Relaxed structures: BeCl2

In BeCl2, one Cl atom in 20 was replaced by O, S or Br. All runs used one cell of 30 atoms, in which the atoms and the lattice relaxed.

BeCl2 (C2/c), relaxed in r2SCAN+D3(BJ) (VASP) (doubtful):
{"group": "C2/c", "cell": {"a": 7.325, "b": 9.704, "c": 5.157, "beta": 134.73}, "sites": [["Be", "4e", 0, 0.25, 0.25], ["Cl", "8f", 0.2499, 0.3633, 0.7126]]}

BeCl2 (started in C2/c), relaxed in rev-vdW-DF2 (VASP) (doubtful: it relaxed to a cell whose proportions differ from the given one's by over 8%):
{"group": "Ibam", "cell": {"a": 5.126, "b": 9.678, "c": 5.222}, "sites": [["Be", "4b", 0, 0.5, 0.25], ["Cl", "8j", 0.2148, 0.3859, 0]]}

O substituting for Cl in BeCl2 (C2/c), 1 in 20, spin-polarized, relaxed in r2SCAN+D3(BJ) (VASP):
30
Lattice="-7.6511 -4.858 2.5702 7.6931 -4.9321 -2.5681 2.5824 -4.9093 7.7212" pbc="T T T"
Cl 1.121 -8.684 -0.04
Cl 3.79 -6.155 0.005
O 1.831 -4.203 0.006
Be 2.597 -4.964 1.182
Be 0.025 -9.793 1.253
Be -2.514 -4.848 1.319
Cl -1.077 -8.683 2.543
Cl 1.433 -5.989 2.485
Cl 3.612 -3.761 2.461
Cl 1.118 -10.889 2.556
Cl 4.029 -8.692 2.634
Cl -3.623 -5.971 2.595
Cl -1.429 -3.774 2.642
Be 0.026 -9.772 3.845
Be 2.53 -4.868 3.775
Be -2.552 -4.869 3.92
Be 5.102 -9.778 3.957
Cl 1.12 -8.638 5.118
Cl 3.653 -5.972 5.051
Cl 1.451 -3.783 5.097
Cl -1.047 -10.867 5.17
Cl -1.483 -5.967 5.245
Cl 4.005 -10.891 5.25
Cl 6.193 -8.671 5.266
Be 0.059 -9.741 6.439
Be 2.565 -4.898 6.376
Be 5.181 -9.872 6.552
Cl 1.201 -10.815 7.73
Cl -1.04 -8.661 7.748
Cl 1.489 -6.023 7.669

O substituting for Cl in BeCl2 (C2/c), 1 in 20, spin-polarized, relaxed in rev-vdW-DF2 (VASP) (doubtful: it relaxed to a cell whose proportions differ from the given one's by over 8%):
30
Lattice="-7.5658 -4.8487 2.5805 7.6122 -4.9298 -2.577 2.5582 -4.9058 7.7548" pbc="T T T"
Cl 1.132 -8.667 -0.028
Cl 3.752 -6.155 0.007
O 1.763 -4.219 0.007
Be 2.521 -4.949 1.171
Be 0.032 -9.79 1.263
Be -2.466 -4.835 1.322
Cl 1.403 -6.003 2.525
Cl 3.569 -3.751 2.469
Cl 1.127 -10.889 2.571
Cl -1.08 -8.681 2.559
Cl 3.984 -8.676 2.634
Cl -3.577 -5.97 2.596
Cl -1.38 -3.759 2.651
Be 2.504 -4.863 3.799
Be 0.036 -9.766 3.865
Be -2.511 -4.861 3.929
Be 5.053 -9.77 3.967
Cl 1.138 -8.62 5.134
Cl 3.642 -5.963 5.078
Cl 1.428 -3.771 5.132
Cl -1.035 -10.859 5.204
Cl 3.952 -10.898 5.249
Cl 6.131 -8.657 5.29
Cl -1.442 -5.965 5.263
Be 2.547 -4.891 6.411
Be 0.081 -9.723 6.467
Be 5.085 -9.849 6.597
Cl 1.466 -6.027 7.702
Cl 1.235 -10.798 7.76
Cl -1.02 -8.64 7.781

S substituting for Cl in BeCl2 (C2/c), 1 in 20, spin-polarized, relaxed in r2SCAN+D3(BJ) (VASP):
30
Lattice="-7.6254 -4.8351 2.5996 7.692 -4.9444 -2.5997 2.5863 -4.9079 7.7998" pbc="T T T"
Cl 1.146 -8.67 0.001
Cl 3.683 -6.047 -0.002
S 1.396 -3.792 0.001
Be 0.043 -9.772 1.296
Be 2.563 -4.932 1.285
Be -2.489 -4.848 1.306
Cl 1.144 -10.882 2.587
Cl -1.044 -8.677 2.61
Cl 4.072 -8.733 2.61
Cl -3.59 -5.985 2.581
Cl 1.499 -6.047 2.613
Cl -1.424 -3.758 2.629
Cl 3.681 -3.821 2.577
Be 0.069 -9.777 3.897
Be 5.17 -9.832 3.913
Be -2.518 -4.881 3.914
Be 2.588 -4.91 3.887
Cl 4.085 -10.963 5.192
Cl -0.991 -10.883 5.225
Cl 1.173 -8.657 5.177
Cl 6.255 -8.722 5.214
Cl -1.422 -5.984 5.206
Cl 3.682 -5.996 5.204
Cl 1.491 -3.794 5.178
Be 0.104 -9.752 6.495
Be 5.147 -9.838 6.514
Be 2.573 -4.893 6.491
Cl 1.25 -10.816 7.804
Cl -1 -8.67 7.801
Cl 1.458 -5.979 7.788

S substituting for Cl in BeCl2 (C2/c), 1 in 20, spin-polarized, relaxed in rev-vdW-DF2 (VASP) (doubtful: it relaxed to a cell whose proportions differ from the given one's by over 8%):
30
Lattice="-7.5455 -4.8305 2.609 7.6118 -4.9405 -2.6088 2.5594 -4.9039 7.8272" pbc="T T T"
Cl 1.149 -8.657 0.005
Cl 3.645 -6.057 -0.002
S 1.332 -3.812 0.001
Be 0.042 -9.769 1.299
Be 2.512 -4.938 1.285
Be -2.448 -4.828 1.314
Cl 1.146 -10.884 2.594
Cl -1.051 -8.673 2.619
Cl 4.016 -8.719 2.618
Cl 1.465 -6.059 2.635
Cl -3.551 -5.983 2.58
Cl 3.643 -3.814 2.574
Cl -1.391 -3.736 2.649
Be 0.071 -9.771 3.909
Be 5.114 -9.824 3.928
Be -2.488 -4.874 3.929
Be 2.56 -4.906 3.9
Cl 4.025 -10.971 5.199
Cl 6.189 -8.708 5.243
Cl 1.18 -8.635 5.184
Cl -1.391 -5.984 5.226
Cl 3.665 -5.992 5.221
Cl 1.463 -3.783 5.198
Cl -0.98 -10.88 5.256
Be 5.071 -9.839 6.543
Be 0.12 -9.729 6.515
Be 2.549 -4.888 6.514
Cl 1.29 -10.784 7.832
Cl -0.989 -8.648 7.828
Cl 1.429 -5.981 7.811

Br substituting for Cl in BeCl2 (C2/c), 1 in 20, relaxed in r2SCAN+D3(BJ) (VASP) (doubtful):
30
Lattice="-7.7701 -4.8687 2.6086 7.7821 -4.8874 -2.6081 2.5996 -4.8816 7.8299" pbc="T T T"
Cl 1.101 -8.629 0.012
Cl 3.692 -5.976 -0.003
Br 1.379 -3.695 0.002
Be 0 -9.725 1.315
Be -2.593 -4.887 1.299
Be 2.615 -4.904 1.337
Cl 1.098 -10.838 2.606
Cl 4.117 -8.672 2.605
Cl -1.087 -8.631 2.63
Cl -3.691 -5.971 2.61
Cl 1.54 -6.016 2.644
Cl -1.482 -3.787 2.592
Cl 3.722 -3.802 2.626
Be 5.219 -9.782 3.893
Be 0.008 -9.749 3.92
Be -2.575 -4.88 3.901
Be 2.62 -4.887 3.935
Cl -1.093 -10.858 5.211
Cl 4.133 -10.902 5.188
Cl 1.116 -8.674 5.232
Cl 6.309 -8.683 5.198
Cl -1.467 -5.984 5.192
Cl 1.511 -3.767 5.211
Cl 3.704 -5.967 5.257
Be 0.006 -9.774 6.524
Be 5.208 -9.786 6.491
Be 2.593 -4.853 6.537
Cl 1.075 -10.897 7.827
Cl -1.079 -8.659 7.826
Cl 1.472 -5.929 7.839

Br substituting for Cl in BeCl2 (C2/c), 1 in 20, relaxed in rev-vdW-DF2 (VASP) (doubtful: it relaxed to a cell whose proportions differ from the given one's by over 8%):
30
Lattice="-7.723 -4.855 2.6183 7.7345 -4.8732 -2.6182 2.5827 -4.8672 7.857" pbc="T T T"
Cl 1.104 -8.598 0.011
Cl 3.681 -5.968 -0.003
Br 1.36 -3.676 0.002
Be -0.002 -9.698 1.318
Be -2.576 -4.873 1.304
Be 2.6 -4.891 1.341
Cl 1.102 -10.814 2.615
Cl -1.092 -8.601 2.638
Cl 4.079 -8.64 2.614
Cl -3.679 -5.961 2.619
Cl 6.627 -5.98 2.611
Cl -1.462 -3.768 2.603
Cl 3.71 -3.783 2.635
Cl 1.519 -6.006 2.652
Be 5.185 -9.754 3.907
Be 0.007 -9.722 3.933
Be -2.561 -4.865 3.916
Be 2.602 -4.872 3.947
Cl 4.095 -10.877 5.206
Cl 1.12 -8.642 5.249
Cl 6.28 -8.65 5.216
Cl -1.449 -5.974 5.211
Cl 1.49 -3.748 5.228
Cl 3.691 -5.957 5.274
Be 5.176 -9.758 6.513
Be 0.006 -9.746 6.547
Be 2.576 -4.839 6.558
Cl 1.079 -10.873 7.855
Cl -1.082 -8.626 7.852
Cl 1.45 -5.919 7.865
